Sr2CaMg6Sb6 (P-31m)

Sr2CaMg6Sb6 was built from CaMg2Sb2 (P-3m1) by replacing 66.7% of the Ca by Sr in an ordered pattern.

Structure relaxed by r2SCAN in the program VASP. Also run on that structure: the hybrid HSE06 (VASP).

Computing times, on virtual CPUs of a shared Intel Xeon server
Method | k-points | One run
r2SCAN (VASP) | 3×4×4 | 4.2 min on 2 CPUs
HSE06 (VASP) | 2×2×2 | 6.9 min on 2 CPUs
sX-LDA (VASP) | 2×2×2 | 7.6 min on 2 CPUs
One run is the wall time to compute the 15-atom cell from scratch, at fixed geometry with those k-points, plus any analysis of its bands, orbitals and charges, which differs between methods.

Spin-orbit coupling is left out of the properties listed below, though the crystal holds Sb. For the thermal conductivity, force constants were fitted to randomly displaced supercells, with k-meshes of their own, for the phonons' Boltzmann equation with three-phonon, four-phonon and isotope scattering. The crystal is perfect, ordered and at its 0 K volume, and conduction and scattering by electrons are left out. With r2SCAN or PBEsol, half of about 90 measured crystals came within a fifth and nine in ten within a factor of 2, not counting the softest and most anharmonic, for which no value is given. Heat that tunnels between modes is added, by Wigner's formula. Where no program gave Born charges under r2SCAN, PBEsol's were used, which in eleven tests changed a value by up to 4%. A random alloy can conduct several times less than an ordered one, and tens of times less if its masses differ widely. A learned potential lacks long-range dipole forces, and is typically 10 to 25% from DFT.

Method | Band gap (eV) | Formation energy (eV/atom) | Volume per atom (Å³) | Mean lattice thermal conductivity at 300 K (W/(m K))
r2SCAN | 1.30 | −0.911 | 29.81 | 4.93
HSE06 | 1.47 | n/a | n/a | n/a

In r2SCAN the gap is indirect; the valence edge is mainly Sb p. PBEsol in the program VASP disagrees on the band gap, giving 0.82 eV.

At 0 K, r2SCAN finds no imaginary vibration at the zone centre. Its r2SCAN energy of mixing from CaMg2Sb2 and SrMg2Sb2 in the P-3m1 structure is +4 meV/atom.

data_Sr2CaMg6Sb6
_symmetry_space_group_name_H-M 'P-31m'
_symmetry_Int_Tables_number 162
_cell_length_a 8.148
_cell_length_b 8.148
_cell_length_c 7.778
_cell_angle_alpha 90
_cell_angle_beta 90
_cell_angle_gamma 120
loop_
_atom_site_label
_atom_site_fract_x
_atom_site_fract_y
_atom_site_fract_z
Mg1 0 0.3339 0.6283
Sr1 0.3333 0.6667 0
Ca1 0 0 0
Sb1 0 0.3299 0.2546